Relaxed structures: NbIrGe

A uniaxial stress strained NbIrGe along [111]. Positive strain is tensile. Indices refer to the conventional cell of the ordered crystal (F-43m). The atoms and the rest of the lattice relaxed, so that the only stress is the imposed one.

NbIrGe (F-43m), relaxed in TM (VASP):
{"group": "F-43m", "cell": {"a": 5.965}, "sites": [["Ge", "4b", 0, 0, 0.5], ["Ir", "4d", 0.25, 0.25, 0.75], ["Nb", "4a", 0, 0, 0]]}

NbIrGe (F-43m), -3% uniaxial strain along [111], relaxed in r2SCAN (VASP):
{"group": "R3m", "cell": {"a": 4.272, "c": 10.06}, "sites": [["Ge", "3a", 0, 0, 0.4971], ["Ir", "3a", 0, 0, 0.7501], ["Nb", "3a", 0, 0, 0.0028]]}

NbIrGe (F-43m), -3% uniaxial strain along [111], relaxed in PBEsol (Quantum ESPRESSO):
{"group": "R3m", "cell": {"a": 4.25, "c": 10.005}, "sites": [["Ge", "3a", 0, 0, 0.4968], ["Ir", "3a", 0, 0, 0.7502], ["Nb", "3a", 0, 0, 0.003]]}

NbIrGe (F-43m), -1.5% uniaxial strain along [111], relaxed in r2SCAN (VASP):
{"group": "R3m", "cell": {"a": 4.252, "c": 10.215}, "sites": [["Ge", "3a", 0, 0, 0.4986], ["Ir", "3a", 0, 0, 0.7501], ["Nb", "3a", 0, 0, 0.0013]]}

NbIrGe (F-43m), -1.5% uniaxial strain along [111], relaxed in PBEsol (Quantum ESPRESSO):
{"group": "R3m", "cell": {"a": 4.23, "c": 10.16}, "sites": [["Ge", "3a", 0, 0, 0.4985], ["Ir", "3a", 0, 0, 0.7501], ["Nb", "3a", 0, 0, 0.0014]]}

NbIrGe (F-43m), -1.5% uniaxial strain along [111], relaxed in TM (VASP):
{"group": "R3m", "cell": {"a": 4.235, "c": 10.178}, "sites": [["Ge", "3a", 0, 0, 0.4977], ["Ir", "3a", 0, 0, 0.7504], ["Nb", "3a", 0, 0, 0.0019]]}

NbIrGe (F-43m), +1.5% uniaxial strain along [111], relaxed in r2SCAN (VASP):
{"group": "R3m", "cell": {"a": 4.216, "c": 10.526}, "sites": [["Ge", "3a", 0, 0, 0.5012], ["Ir", "3a", 0, 0, 0.75], ["Nb", "3a", 0, 0, 0.9988]]}

NbIrGe (F-43m), +1.5% uniaxial strain along [111], relaxed in PBEsol (Quantum ESPRESSO):
{"group": "R3m", "cell": {"a": 4.192, "c": 10.469}, "sites": [["Ge", "3a", 0, 0, 0.5014], ["Ir", "3a", 0, 0, 0.7499], ["Nb", "3a", 0, 0, 0.9987]]}

NbIrGe (F-43m), +1.5% uniaxial strain along [111], relaxed in TM (VASP):
{"group": "R3m", "cell": {"a": 4.194, "c": 10.488}, "sites": [["Ge", "3a", 0, 0, 0.4974], ["Ir", "3a", 0, 0, 0.2505], ["Nb", "3a", 0, 0, 0.0021]]}

NbIrGe (F-43m), +3% uniaxial strain along [111], relaxed in r2SCAN (VASP):
{"group": "R3m", "cell": {"a": 4.198, "c": 10.682}, "sites": [["Ge", "3a", 0, 0, 0.5024], ["Ir", "3a", 0, 0, 0.7499], ["Nb", "3a", 0, 0, 0.9977]]}

NbIrGe (F-43m), +3% uniaxial strain along [111], relaxed in PBEsol (Quantum ESPRESSO):
{"group": "R3m", "cell": {"a": 4.174, "c": 10.624}, "sites": [["Ge", "3a", 0, 0, 0.4973], ["Ir", "3a", 0, 0, 0.2502], ["Nb", "3a", 0, 0, 0.0025]]}

NbIrGe (F-43m), +3% uniaxial strain along [111], relaxed in TM (VASP):
{"group": "R3m", "cell": {"a": 4.177, "c": 10.643}, "sites": [["Ge", "3a", 0, 0, 0.4971], ["Ir", "3a", 0, 0, 0.2502], ["Nb", "3a", 0, 0, 0.0027]]}

NbIrGe (F-43m), +3% uniaxial strain along [111], other dimensions held, relaxed in r2SCAN (VASP):
{"group": "R3m", "cell": {"a": 4.234, "c": 10.682}, "sites": [["Ge", "3a", 0, 0, 0.4982], ["Ir", "3a", 0, 0, 0.2501], ["Nb", "3a", 0, 0, 0.0017]]}

NbIrGe (F-43m), +3% uniaxial strain along [111], other dimensions held, relaxed in PBEsol (Quantum ESPRESSO):
{"group": "R3m", "cell": {"a": 4.211, "c": 10.624}, "sites": [["Ge", "3a", 0, 0, 0.502], ["Ir", "3a", 0, 0, 0.7499], ["Nb", "3a", 0, 0, 0.9981]]}

NbIrGe (F-43m), +3% uniaxial strain along [111], other dimensions held, relaxed in TM (VASP):
{"group": "R3m", "cell": {"a": 4.218, "c": 10.643}, "sites": [["Ge", "3a", 0, 0, 0.4973], ["Ir", "3a", 0, 0, 0.2504], ["Nb", "3a", 0, 0, 0.0023]]}
